Relaxed structures: CrCo2

Films of CrCo2 with (001) faces were cut to different thicknesses. Each has the bulk's composition, and bare surfaces. Indices refer to the conventional cell of the ordered crystal (Cmcm). On the hexagonal axes of the simpler crystal in which Cr and Co aren't told apart, (001) is of the type {0001}. The in-plane lattice was held at the bulk's, and all atoms relaxed.

CrCo2 (Cmcm), relaxed in PBEsol:
{"group": "Cmcm", "cell": {"a": 2.453, "b": 12.763, "c": 3.917}, "sites": [["Co", "4c", 0, 0.2228, 0.25], ["Co", "4c", 0, 0.4441, 0.75], ["Cr", "4c", 0, 0.1113, 0.75]]}

The (001) surface of CrCo2 (Cmcm), 3.9 Å film, spin-polarized, relaxed in PBEsol (doubtful):
6
Lattice="6.4982 0 0 -0.4628 2.4085 0 0 0 14.9585" pbc="T T F"
Co 5.453 1.048 6.272
Co 3.135 1.851 6.507
Cr 1.235 0.237 6.791
Cr 4.8 2.171 8.167
Co 2.9 0.557 8.452
Co 0.582 1.361 8.687

The (001) surface of CrCo2 (Cmcm), 3.9 Å film, spin-polarized, relaxed in r2SCAN (doubtful):
6
Lattice="6.5077 -0.0013 0 -0.464 2.4145 0 0 0 14.9585" pbc="T T F"
Co 5.376 1.033 6.206
Co 3.153 1.858 6.503
Cr 1.213 0.233 6.619
Cr 4.831 2.18 8.339
Co 2.89 0.555 8.455
Co 0.668 1.38 8.752

The (001) surface of CrCo2 (Cmcm), 5.9 Å film, spin-polarized, relaxed in PBEsol (doubtful):
9
Lattice="6.4982 0 0 -0.4628 2.4085 0 0 0 16.9169" pbc="T T F"
Co 5.545 1.065 6.525
Co 3.281 1.879 6.509
Cr 1.4 0.269 6.586
Co 2.791 0.536 8.458
Co 0.436 1.332 8.458
Cr 4.633 2.139 8.458
Cr 1.4 0.269 10.331
Co 5.545 1.065 10.392
Co 3.281 1.879 10.408

The (001) surface of CrCo2 (Cmcm), 5.9 Å film, spin-polarized, relaxed in r2SCAN (doubtful):
9
Lattice="6.5077 -0.0013 0 -0.464 2.4145 0 0 0 16.9169" pbc="T T F"
Cr 1.31 0.252 6.192
Co 5.513 1.059 6.461
Co 3.281 1.882 6.513
Co 2.8 0.538 8.458
Co 0.585 1.364 8.458
Cr 4.757 2.166 8.458
Co 3.281 1.882 10.404
Co 5.513 1.059 10.455
Cr 1.31 0.252 10.725

The (001) surface of CrCo2 (Cmcm), 7.8 Å film, spin-polarized, relaxed in PBEsol (doubtful):
12
Lattice="6.4982 0 0 -0.4628 2.4085 0 0 0 18.8754" pbc="T T F"
Co 5.54 1.065 6.51
Co 3.269 1.877 6.5
Cr 1.385 0.266 6.598
Co 2.788 0.536 8.44
Cr 4.636 2.14 8.42
Co 0.459 1.337 8.466
Co 5.576 1.071 10.409
Co 3.247 1.873 10.436
Cr 1.399 0.269 10.455
Cr 4.65 2.142 12.277
Co 2.767 0.532 12.375
Co 0.495 1.344 12.366

The (001) surface of CrCo2 (Cmcm), 7.8 Å film, spin-polarized, relaxed in r2SCAN (doubtful):
12
Lattice="6.5077 -0.0013 0 -0.464 2.4145 0 0 0 18.8754" pbc="T T F"
Cr 1.256 0.241 6.197
Co 5.44 1.045 6.446
Co 3.214 1.87 6.473
Co 2.772 0.533 8.434
Co 0.479 1.344 8.39
Cr 4.687 2.153 8.45
Cr 1.356 0.261 10.425
Co 3.272 1.881 10.441
Co 5.565 1.069 10.485
Co 2.829 0.544 12.402
Co 0.604 1.368 12.43
Cr 4.787 2.172 12.678

The (001) surface of CrCo2 (Cmcm), 9.8 Å film, spin-polarized, relaxed in PBEsol (doubtful):
15
Lattice="6.4982 0 0 -0.4628 2.4085 0 0 0 20.8338" pbc="T T F"
Co 5.542 1.065 6.512
Co 3.275 1.878 6.501
Cr 1.391 0.267 6.594
Co 2.792 0.536 8.438
Cr 4.641 2.141 8.44
Co 0.455 1.336 8.455
Cr 1.405 0.27 10.417
Co 5.566 1.07 10.417
Co 3.252 1.874 10.417
Co 2.792 0.536 12.396
Co 0.455 1.336 12.378
Cr 4.641 2.141 12.394
Cr 1.391 0.267 14.24
Co 5.542 1.065 14.322
Co 3.275 1.878 14.333
